Relaxed structures: BiNbAs2Cl2

In BiNbAs2Cl2, every Bi atom was replaced by Sc, Y or Sb. Each began in the structure of BiNbAs2Cl2, and the atoms and the lattice relaxed within its symmetry.

SbNbAs2Cl2 (P-6m2), unstable to distortion according to a learned potential, relaxed in PBE+D3(BJ) (VASP) (doubtful):
{"group": "P-6m2", "cell": {"a": 3.12, "c": 14.801}, "sites": [["As", "2g", 0, 0, 0.3322], ["Cl", "2h", "1/3", "2/3", 0.1203], ["Nb", "1a", 0, 0, 0], ["Sb", "1d", "1/3", "2/3", 0.5]]}

YNbAs2Cl2 (P-6m2), held on the lattice of BiNbAs2Cl2, relaxed in PBE+D3(BJ) (VASP):
{"group": "P-6m2", "cell": {"a": 3.161, "c": 14.984}, "sites": [["As", "2g", 0, 0, 0.3419], ["Cl", "2h", "1/3", "2/3", 0.1182], ["Nb", "1a", 0, 0, 0], ["Y", "1d", "1/3", "2/3", 0.5]]}
